Relaxed structures: ZnSnP2

In ZnSnP2, one Sn atom in 8 was replaced by In, Sb or Bi. All runs used one cell of 32 atoms, in which the atoms and the lattice relaxed.

In substituting for Sn in ZnSnP2 (I-42d), 1 in 8, relaxed in r2SCAN (VASP):
{"group": "I-4", "cell": {"a": 7.96, "c": 22.76}, "sites": [["In", "2a", 0, 0, 0], ["P", "8g", 0.0107, 0.2367, 0.3115], ["P", "8g", 0.0108, 0.2401, 0.8133], ["P", "8g", 0.0109, 0.7386, 0.5624], ["P", "8g", 0.012, 0.7379, 0.0632], ["Sn", "2b", 0, 0, 0.5], ["Sn", "2c", 0, 0.5, 0.25], ["Sn", "2d", 0, 0.5, 0.75], ["Sn", "8g", 0.2479, 0.252, 0.1245], ["Zn", "4e", 0, 0, 0.2485], ["Zn", "4f", 0, 0.5, 0.0011], ["Zn", "8g", 0.2475, 0.2509, 0.375]]}

In substituting for Sn in ZnSnP2 (I-42d), 1 in 8, relaxed in PBEsol (VASP):
{"group": "I-4", "cell": {"a": 7.926, "c": 22.673}, "sites": [["In", "2a", 0, 0, 0], ["P", "8g", 0.0117, 0.2354, 0.3115], ["P", "8g", 0.0122, 0.239, 0.8134], ["P", "8g", 0.0122, 0.7373, 0.5624], ["P", "8g", 0.0133, 0.7372, 0.063], ["Sn", "2b", 0, 0, 0.5], ["Sn", "2c", 0, 0.5, 0.25], ["Sn", "2d", 0, 0.5, 0.75], ["Sn", "8g", 0.2479, 0.2519, 0.1244], ["Zn", "4e", 0, 0, 0.2483], ["Zn", "4f", 0, 0.5, 0.0011], ["Zn", "8g", 0.2471, 0.2508, 0.375]]}

Sb substituting for Sn in ZnSnP2 (I-42d), 1 in 8, relaxed in r2SCAN (VASP):
{"group": "I-4", "cell": {"a": 8.012, "c": 22.655}, "sites": [["P", "8g", 0.0096, 0.24, 0.8131], ["P", "8g", 0.0106, 0.7406, 0.5629], ["P", "8g", 0.0108, 0.7293, 0.0639], ["P", "8g", 0.0112, 0.2376, 0.3113], ["Sb", "2a", 0, 0, 0], ["Sn", "2b", 0, 0, 0.5], ["Sn", "2c", 0, 0.5, 0.25], ["Sn", "2d", 0, 0.5, 0.75], ["Sn", "8g", 0.2471, 0.7505, 0.3746], ["Zn", "4e", 0, 0, 0.2487], ["Zn", "4f", 0, 0.5, 0.5015], ["Zn", "8g", 0.2487, 0.2491, 0.3743]]}

Sb substituting for Sn in ZnSnP2 (I-42d), 1 in 8, relaxed in PBEsol (VASP):
{"group": "I-4", "cell": {"a": 7.98, "c": 22.562}, "sites": [["P", "8g", 0.011, 0.2388, 0.8131], ["P", "8g", 0.0119, 0.7396, 0.563], ["P", "8g", 0.0119, 0.7282, 0.0636], ["P", "8g", 0.0126, 0.2365, 0.3113], ["Sb", "2a", 0, 0, 0], ["Sn", "2b", 0, 0, 0.5], ["Sn", "2c", 0, 0.5, 0.25], ["Sn", "2d", 0, 0.5, 0.75], ["Sn", "8g", 0.2471, 0.7504, 0.3746], ["Zn", "4e", 0, 0, 0.2486], ["Zn", "4f", 0, 0.5, 0.5019], ["Zn", "8g", 0.2487, 0.2494, 0.3744]]}

Bi substituting for Sn in ZnSnP2 (I-42d), 1 in 8, spin-polarized, relaxed in r2SCAN (VASP):
{"group": "I-4", "cell": {"a": 8.02, "c": 22.748}, "sites": [["Bi", "2a", 0, 0, 0], ["P", "8g", 0.0094, 0.2413, 0.8136], ["P", "8g", 0.0105, 0.7409, 0.5628], ["P", "8g", 0.0107, 0.7227, 0.0661], ["P", "8g", 0.0114, 0.2357, 0.3102], ["Sn", "2b", 0, 0, 0.5], ["Sn", "2c", 0, 0.5, 0.25], ["Sn", "2d", 0, 0.5, 0.75], ["Sn", "8g", 0.2451, 0.7519, 0.374], ["Zn", "4e", 0, 0, 0.247], ["Zn", "4f", 0, 0.5, 0.5016], ["Zn", "8g", 0.2472, 0.2478, 0.3738]]}

Bi substituting for Sn in ZnSnP2 (I-42d), 1 in 8, spin-polarized, relaxed in PBEsol (VASP):
{"group": "I-4", "cell": {"a": 7.985, "c": 22.658}, "sites": [["Bi", "2a", 0, 0, 0], ["P", "8g", 0.0106, 0.24, 0.8136], ["P", "8g", 0.0118, 0.7399, 0.563], ["P", "8g", 0.0121, 0.7213, 0.0659], ["P", "8g", 0.0126, 0.2347, 0.3102], ["Sn", "2b", 0, 0, 0.5], ["Sn", "2c", 0, 0.5, 0.25], ["Sn", "2d", 0, 0.5, 0.75], ["Sn", "8g", 0.2452, 0.7515, 0.374], ["Zn", "4e", 0, 0, 0.2472], ["Zn", "4f", 0, 0.5, 0.5021], ["Zn", "8g", 0.2472, 0.2479, 0.3737]]}
